Monoclinic Ge2SnTeS3 from first principles

Ge2SnTeS3 was built from Ge2SnTe4 (C2/m) by replacing 75% of the Te by S in an ordered pattern.

The DFT code relaxed the cell in PBEsol, with the DFT code's soft PAW datasets, plane waves to 420 eV, Gaussian smearing of 0.1 eV. A copy was also relaxed with the machine-learned potential PET-OMAD-S and r2SCAN.

Computing times, on virtual CPUs of a shared AMD EPYC server
Method | k-points | One run
PBEsol | 9×6×9 | 2 min on 1 CPU
r2SCAN | 9×6×9 | 2.1 min on 1 CPU
HSE06 | 9×6×9 | 82 s on 12 CPUs
PET-OMAD-S | n/a | under 1 s on 1 CPU
One run is the wall time to compute the 7-atom cell from scratch, at fixed geometry with those k-points, plus any analysis of its bands, orbitals and charges, which differs between methods.

The formation energy's elemental references include the S8 molecule. The density of states is a broadened average over interpolated bands, and can be 20% or more from the value at the Fermi level itself.

The crystal is monoclinic (Cm). Its primitive cell in fractional coordinates:
a, b, c = 3.785, 6.603, 7.878 Å; α, β, γ = 118.31°, 103.9°, 90°
Ge 0.2546 0.2876 0.5091
Ge 0.7409 0.7172 0.4817
Sn 0.0091 0.9835 0.0182
S 0.1398 0.4503 0.2795
S 0.8526 0.5415 0.7053
S 0.6198 0.9497 0.2396
Te 0.3832 0.0703 0.7665

Property | Method and value
Formation energy (eV/atom) | PBEsol gives −0.240, PET-OMAD-S gives −0.244, r2SCAN gives −0.209
Volume per atom (Å³) | PBEsol gives 23.82, PET-OMAD-S gives 23.73, r2SCAN gives 25.34
Bulk modulus (GPa) | PBEsol gives 33, PET-OMAD-S gives 35, r2SCAN gives 25
Density of states within 0.4 eV of E_F (states/eV per atom) | PBEsol gives 0.33
Shear modulus (GPa) | PBEsol gives 12, PET-OMAD-S gives 20, r2SCAN gives 12
Debye temperature from elasticity (K) | PBEsol gives 186, PET-OMAD-S gives 230, r2SCAN gives 183

It has no band gap in PBEsol, and the states at the Fermi level are mainly S p and Te p.

At 0 K, PBEsol finds no imaginary vibration at the zone centre. Its PBEsol energy of mixing from Ge2SnTe4 and Ge2SnS4 in the C2/m structure is +20 meV/atom.